Relaxed structures: PtSe2

In PtSe2, one Se atom in 18 was replaced by Cl or I. All runs used one cell of 27 atoms, in which the atoms and the lattice relaxed.

I substituting for Se in PtSe2 (P-3m1), 1 in 18, relaxed in PBE+D3(BJ) (VASP):
{"group": "R3m", "cell": {"a": 11.361, "c": 14.738}, "sites": [["I", "3a", 0, 0, 0.6581], ["Pt", "9b", 0.1071, 0.5536, 0.2216], ["Pt", "9b", 0.1108, 0.2216, 0.2218], ["Pt", "9b", 0.1111, 0.5556, 0.5543], ["Se", "3a", 0, 0, 0.3091], ["Se", "3a", 0, 0, 0.9759], ["Se", "9b", 0.2214, 0.1107, 0.1344], ["Se", "9b", 0.2216, 0.4431, 0.4685], ["Se", "9b", 0.2221, 0.4442, 0.1349], ["Se", "18c", 0.0017, 0.3333, 0.975]]}
